Computed properties of Ni2AuAgIn4 (P2/m)

Ni2AuAgIn4 was derived from Ni2AuAgSn4 (P2/m; itself made from NiAuSn2 by substitution) by replacing Sn by In.

The DFT code relaxed the cell in r2SCAN, with the DFT code's soft PAW datasets, plane waves to 500 eV, Gaussian smearing of 0.1 eV. A copy was also relaxed with PBEsol and the machine-learned potential PET-OMat-S.

Computing times, on virtual CPUs of a shared AMD EPYC server
Method | k-points | One run
r2SCAN | 7×9×5 | 2 min on 1 CPU
PBEsol | 7×9×5 | 81 s on 1 CPU
r2SCAN+rVV10 | 7×9×5 | 85 s on 1 CPU
PET-OMat-S | n/a | under 1 s on 1 CPU
One run is the wall time to compute the 8-atom cell from scratch, at fixed geometry with those k-points, plus any analysis of its bands, orbitals and charges, which differs between methods.

r2SCAN: This metal's shear constants change too much with the k-mesh or smearing to give. The properties listed below are for a state with no moment on Ni. The density of states is a broadened average over interpolated bands, and can be 20% or more from the value at the Fermi level itself.

Property | Method and value
Formation energy (eV/atom) | r2SCAN gives −0.126, PBEsol gives −0.104, PET-OMat-S gives −0.101
Volume per atom (Å³) | r2SCAN gives 19.79, PBEsol gives 19.39, PET-OMat-S gives 20.58
Bulk modulus (GPa) | r2SCAN gives 89, PBEsol gives 94, PET-OMat-S gives 70
Density of states at E_F (states/eV per atom) | r2SCAN gives 0.39, PBEsol gives 0.42
Shear modulus (GPa) | PBEsol gives 25, PET-OMat-S gives 22
Debye temperature from elasticity (K) | PBEsol gives 202, PET-OMat-S gives 190

It has no band gap in r2SCAN, and the states at the Fermi level are mainly In p and Ni d.

At 0 K, PBEsol finds no imaginary vibration at the zone centre.

The crystal is monoclinic (P2/m). Its primitive cell in POSCAR format:
Ni2AuAgIn4
1.0
5.222 0 0.0211
0 4.2161 0
0.0294 0 7.1921
Ni Ag In Au
2 1 4 1
Direct
0 0 0
0 0.5 0.5
0.5 0 0
0.7981 0.5 0.8348
0.2019 0.5 0.1652
0.7933 0 0.3364
0.2067 0 0.6636
0.5 0.5 0.5